Relaxed structures: VO2

In VO2, one O atom in 16 was replaced by H, Ge or Br. All runs used one cell of 24 atoms, in which the atoms and the lattice relaxed.

VO2 (P42/mnm), spin-polarized, relaxed in HSE12:
{"group": "P4_2/mnm", "cell": {"a": 4.514, "c": 2.845}, "sites": [["O", "4g", 0.1975, 0.8025, 0], ["V", "2b", 0, 0, 0.5]]}

H substituting for O in VO2 (P42/mnm), 1 in 16, spin-polarized, relaxed in r2SCAN:
{"group": "Imm2", "cell": {"a": 6.389, "b": 11.361, "c": 6.478}, "sites": [["H", "2a", 0, 0, 0.8202], ["O", "2a", 0, 0, 0.1938], ["O", "2b", 0, 0.5, 0.2008], ["O", "2b", 0, 0.5, 0.8012], ["O", "4d", 0, 0.2502, 0.2032], ["O", "4d", 0, 0.2511, 0.7975], ["O", "8e", 0.1971, 0.1219, 0.5054], ["O", "8e", 0.2043, 0.3772, 0.4966], ["V", "2a", 0, 0, 0.4698], ["V", "2b", 0, 0.5, 0.4898], ["V", "4d", 0, 0.1344, 0.006], ["V", "4d", 0, 0.2508, 0.5039], ["V", "4d", 0, 0.3766, 0.9976]]}

H substituting for O in VO2 (P42/mnm), 1 in 16, spin-polarized, relaxed in PBEsol:
{"group": "Imm2", "cell": {"a": 6.386, "b": 11.254, "c": 6.456}, "sites": [["H", "2a", 0, 0, 0.185], ["O", "2a", 0, 0, 0.8075], ["O", "2b", 0, 0.5, 0.1998], ["O", "2b", 0, 0.5, 0.7996], ["O", "4d", 0, 0.2501, 0.7956], ["O", "4d", 0, 0.2503, 0.2029], ["O", "8e", 0.1987, 0.1228, 0.4955], ["O", "8e", 0.204, 0.3767, 0.5026], ["V", "2a", 0, 0, 0.5277], ["V", "2b", 0, 0.5, 0.5046], ["V", "4d", 0, 0.134, 0.9949], ["V", "4d", 0, 0.251, 0.4977], ["V", "4d", 0, 0.376, 0.0006]]}

H substituting for O in VO2 (P42/mnm), 1 in 16, spin-polarized, relaxed in r2SCAN+rVV10:
{"group": "Imm2", "cell": {"a": 6.377, "b": 11.339, "c": 6.452}, "sites": [["H", "2a", 0, 0, 0.1834], ["O", "2a", 0, 0, 0.8063], ["O", "2b", 0, 0.5, 0.1995], ["O", "2b", 0, 0.5, 0.7991], ["O", "4d", 0, 0.2502, 0.7964], ["O", "4d", 0, 0.2513, 0.2027], ["O", "8e", 0.1977, 0.1223, 0.4944], ["O", "8e", 0.2045, 0.3771, 0.5034], ["V", "2a", 0, 0, 0.528], ["V", "2b", 0, 0.5, 0.5081], ["V", "4d", 0, 0.1339, 0.9946], ["V", "4d", 0, 0.2507, 0.4968], ["V", "4d", 0, 0.3764, 0.0018]]}

H substituting for O in VO2 (P42/mnm), 1 in 16, spin-polarized, relaxed in HSE06:
{"group": "Imm2", "cell": {"a": 6.323, "b": 11.671, "c": 6.373}, "sites": [["H", "2a", 0, 0, 0.8164], ["O", "2a", 0, 0, 0.1947], ["O", "2b", 0, 0.5, 0.1857], ["O", "2b", 0, 0.5, 0.7978], ["O", "4d", 0, 0.2523, 0.2088], ["O", "4d", 0, 0.2623, 0.8031], ["O", "8e", 0.1927, 0.1212, 0.5092], ["O", "8e", 0.2122, 0.3725, 0.4929], ["V", "2a", 0, 0, 0.4833], ["V", "2b", 0, 0.5, 0.4984], ["V", "4d", 0, 0.1296, 0.0085], ["V", "4d", 0, 0.2472, 0.4928], ["V", "4d", 0, 0.3771, 0.9944]]}

Ge substituting for O in VO2 (P42/mnm), 1 in 16, spin-polarized, relaxed in r2SCAN:
24
Lattice="-3.8703 4.634 2.4631 -3.9179 -4.7136 2.5311 6.9806 0.0201 2.4452" pbc="T T T"
V 0.593 -0.024 1.605
O -3.162 0.853 2.033
O 2.196 0.963 2.019
O -0.487 1.423 2.011
O -2.013 -1.463 2.939
O 6.215 -0.727 2.928
O -1.977 3.389 2.912
O 3.399 -1.299 2.997
O 0.644 -0.976 3.098
V 5.027 -1.94 3.536
V 4.894 2.113 3.628
V -2.967 -0.037 3.743
V 2.221 0.052 3.729
V -0.366 2.421 3.716
V -0.541 -2.431 3.863
Ge -5.878 0.122 4.256
O -1.576 0.951 4.44
O 1.106 -3.329 4.472
O -4.435 1.282 4.51
O 1.148 1.494 4.505
O -0.497 -1.479 5.531
O -3.164 -0.982 5.453
O 2.13 -0.839 5.556
V -1.67 -0.058 6.097

Ge substituting for O in VO2 (P42/mnm), 1 in 16, spin-polarized, relaxed in r2SCAN+rVV10:
24
Lattice="-3.8603 4.622 2.4564 -3.9021 -4.6956 2.5223 6.9607 0.0163 2.4425" pbc="T T T"
V 0.592 -0.024 1.598
O -3.152 0.851 2.026
O 2.193 0.958 2.015
O -0.483 1.422 2.003
O -2.006 -1.46 2.934
O 6.196 -0.729 2.923
O -1.976 3.376 2.909
O 3.384 -1.299 2.992
O 0.642 -0.975 3.095
O -4.832 -0.858 3.102
V 5.011 -1.939 3.532
V 4.883 2.106 3.621
V -2.96 -0.035 3.734
V 2.213 0.049 3.72
V -0.368 2.411 3.709
V -0.532 -2.419 3.851
Ge -5.863 0.127 4.244
O -1.565 0.955 4.424
O 1.112 -3.315 4.458
O -4.415 1.285 4.495
O 1.146 1.486 4.494
O -3.153 -0.974 5.438
O -0.489 -1.47 5.52
V -1.658 -0.049 6.081

Ge substituting for O in VO2 (P42/mnm), 1 in 16, spin-polarized, relaxed in HSE06:
24
Lattice="-3.811 4.5789 2.4163 -3.9466 -4.7779 2.5701 7.0187 0.0639 2.5438" pbc="T T T"
O -0.761 -0.795 0.548
V 0.683 -0.1 1.686
O -3.085 0.864 2.045
O -0.413 1.374 1.992
O 2.22 0.934 2.054
O -1.937 3.386 2.846
O -2.087 -1.504 2.966
O 3.483 -1.346 3.088
O 0.668 -1.01 3.1
O -4.817 -0.931 3.12
V 5.144 -1.888 3.673
V 5.017 2.103 3.702
V -0.317 2.417 3.685
V -2.957 -0.048 3.779
V 2.331 0.054 3.848
V -0.616 -2.492 3.909
Ge -5.939 0.029 4.169
O -1.662 0.872 4.417
O -4.486 1.211 4.475
O 1.184 -3.291 4.649
O 1.172 1.454 4.622
O -3.135 -1.013 5.478
O -0.43 -1.556 5.629
V -1.608 -0.185 6.202

Br substituting for O in VO2 (P42/mnm), 1 in 16, spin-polarized, relaxed in PBEsol:
{"group": "Imm2", "cell": {"a": 6.298, "b": 11.486, "c": 6.762}, "sites": [["Br", "2a", 0, 0, 0.2161], ["O", "2a", 0, 0, 0.8269], ["O", "2b", 0, 0.5, 0.2033], ["O", "2b", 0, 0.5, 0.7911], ["O", "4d", 0, 0.2487, 0.1971], ["O", "4d", 0, 0.2632, 0.7881], ["O", "8e", 0.2012, 0.1255, 0.5189], ["O", "8e", 0.2023, 0.3728, 0.4827], ["V", "2a", 0, 0, 0.5717], ["V", "2b", 0, 0.5, 0.491], ["V", "4d", 0, 0.1578, 0.9799], ["V", "4d", 0, 0.2517, 0.4841], ["V", "4d", 0, 0.3899, 0.9975]]}

Br substituting for O in VO2 (P42/mnm), 1 in 16, spin-polarized, relaxed in r2SCAN+rVV10 (doubtful: the cells may differ in a second way, such as a distortion that only some of them made, so their differences needn't come from the stated change):
{"group": "Imm2", "cell": {"a": 6.25, "b": 11.546, "c": 7.18}, "sites": [["Br", "2a", 0, 0, 0.7819], ["O", "2a", 0, 0, 0.1831], ["O", "2b", 0, 0.5, 0.1938], ["O", "2b", 0, 0.5, 0.8121], ["O", "4d", 0, 0.2513, 0.8117], ["O", "4d", 0, 0.2572, 0.1807], ["O", "8e", 0.1907, 0.3732, 0.5089], ["O", "8e", 0.1934, 0.1277, 0.4885], ["V", "2a", 0, 0, 0.4327], ["V", "2b", 0, 0.5, 0.4454], ["V", "4d", 0, 0.1442, 0.036], ["V", "4d", 0, 0.2501, 0.5656], ["V", "4d", 0, 0.3856, 0.9868]]}

Br substituting for O in VO2 (P42/mnm), 1 in 16, spin-polarized, relaxed in HSE06 (doubtful: the cells may differ in a second way, such as a distortion that only some of them made, so their differences needn't come from the stated change):
{"group": "Imm2", "cell": {"a": 6.269, "b": 11.431, "c": 7.388}, "sites": [["Br", "2a", 0, 0, 0.2176], ["O", "2a", 0, 0, 0.8107], ["O", "2b", 0, 0.5, 0.1793], ["O", "2b", 0, 0.5, 0.8016], ["O", "4d", 0, 0.2532, 0.1905], ["O", "4d", 0, 0.2546, 0.832], ["O", "8e", 0.1877, 0.3743, 0.4926], ["O", "8e", 0.1891, 0.1267, 0.5081], ["V", "2a", 0, 0, 0.5706], ["V", "2b", 0, 0.5, 0.5637], ["V", "4d", 0, 0.1415, 0.9679], ["V", "4d", 0, 0.251, 0.4254], ["V", "4d", 0, 0.3868, 0.0109]]}

Br substituting for O in VO2 (P42/mnm), 1 in 16, spin-polarized, relaxed in HSE12 (doubtful: the cells may differ in a second way, such as a distortion that only some of them made, so their differences needn't come from the stated change):
{"group": "Imm2", "cell": {"a": 6.261, "b": 11.415, "c": 7.365}, "sites": [["Br", "2a", 0, 0, 0.7825], ["O", "2a", 0, 0, 0.1893], ["O", "2b", 0, 0.5, 0.1995], ["O", "2b", 0, 0.5, 0.8203], ["O", "4d", 0, 0.2531, 0.8091], ["O", "4d", 0, 0.2546, 0.1676], ["O", "8e", 0.1877, 0.3742, 0.5077], ["O", "8e", 0.1889, 0.1266, 0.4916], ["V", "2a", 0, 0, 0.4293], ["V", "2b", 0, 0.5, 0.4372], ["V", "4d", 0, 0.1416, 0.0321], ["V", "4d", 0, 0.2508, 0.5745], ["V", "4d", 0, 0.387, 0.9891]]}
